Computed properties of BaInAs (I41md)

The starting structure is that of BaGe2 (I4_1/amd), with Ge replaced by equal parts of In and As in one ordered arrangement.

We optimised the atoms and lattice with plane-wave PBEsol in VASP, keeping the symmetry. We then ran LAK (VASP) on the result.

Computing times, on virtual CPUs of a shared server
Method | k-points | One run
PBEsol (VASP) | 8×8×8 | 3.7 min on 1 CPU
LAK (VASP) | 8×8×8 | 4.6 min on 4 CPUs
One run is the wall time to compute the 6-atom cell from scratch, at fixed geometry with those k-points, plus any analysis of its bands, orbitals and charges, which differs between methods.

A machine-learned potential finds that this structure, once disturbed, distorts and gains at least 19 meV per atom. The density of states is a broadened average over interpolated bands, and can be 20% or more from the value at the Fermi level itself.

Formation energy (eV/atom): PBEsol gives −0.658
Volume per atom (Å³): PBEsol gives 31.19
Density of states at E_F (states/eV per atom): PBEsol gives 0.36, LAK gives 0.26

It has no band gap in PBEsol. The machine-learned potential PET-MAD-S 1.6 has no result, as it relaxes the parent to another structure.

{"space_group": "I41md (No. 109)", "abc_angstrom": [4.876, 4.876, 15.74], "angles": [90, 90, 90], "sites": [["As", "4a", 0, 0, 0.8367], ["In", "4a", 0, 0, 0.6673], ["Ba", "4a", 0, 0, 0.246]]}